Sc8C4S2TeSe (Imm2)

This crystal was modelled from Sc4C2SSe (P-6m2) by replacing 50% of the Se by Te in an ordered pattern.

How was it computed?
The geometry is from r2SCAN (our DFT code, 500 eV cutoff) under symmetry constraints. Values from the hybrid HSE06 (our DFT code) and PBEsol (our DFT code) follow a separate relaxation.

Computing times, on virtual CPUs of a shared AMD EPYC server
Method | k-points | One run
r2SCAN (our DFT code) | 9×9×9 | 2.5 min on 4 CPUs
r2SCAN (VASP) | 9×9×9 | not given
PBEsol (our DFT code) | 9×9×9 | 4 min on 2 CPUs
r2SCAN (our DFT code, second run) | 9×9×9 | 1.8 min on 4 CPUs
HSE06 (our DFT code) | 9×9×9 | 3.3 min on 16 CPUs
One run is the wall time to compute the 16-atom cell from scratch, at fixed geometry with those k-points, plus any analysis of its bands, orbitals and charges, which differs between methods.

The formation energy's elemental references include diamond-cubic C and the S8 molecule. HSE06 tends to make a metal's bands too wide and its moments too large, so a GGA is often nearer to measurement. The density of states is a broadened average over interpolated bands, and can be 20% or more from the value at the Fermi level itself.

Where are the atoms?
The crystal is orthorhombic (Imm2). Its primitive cell in extended XYZ format, in Å:
16
Lattice="-3.4915 0 0 0 6.0615 0 1.7458 -3.0307 -12.3361" pbc="T T T"
C 0 -2.011 -9.14
C -1.746 1.002 -9.134
C 0 4.032 -3.202
C -1.746 1.019 -3.196
S -1.746 -1.011 -6.161
S 0 2.02 -6.175
Sc -1.746 3.048 -7.922
Sc 0 -0.017 -7.902
Sc -1.746 3.014 -4.434
Sc 0 0.018 -4.414
Sc -1.746 -0.969 -10.347
Sc 0 1.979 -10.303
Sc -1.746 5.01 -2.033
Sc 0 2.062 -1.989
Te 0 6.056 0
Se -1.746 3.033 0

What does the calculation predict?
Formation energy (eV/atom): r2SCAN gives −1.411, HSE06 gives −1.363, PBEsol gives −1.238
Volume per atom (Å³): r2SCAN gives 16.32, HSE06 gives 16.21, PBEsol gives 15.79
Density of states within 0.4 eV of E_F (states/eV per atom): r2SCAN gives 0.13, HSE06 gives 0.09, PBEsol gives 0.18

It has no band gap in r2SCAN, and the states at the Fermi level are mainly Sc d. It has none in HSE06 either.

What is known of its stability?
At 0 K, the machine-learned potential PET-OMAD-S finds no imaginary vibration in a supercell of 32 atoms. Its r2SCAN energy of mixing from Sc4C2SSe and Sc4C2STe in the P-6m2 structure is +13 meV/atom.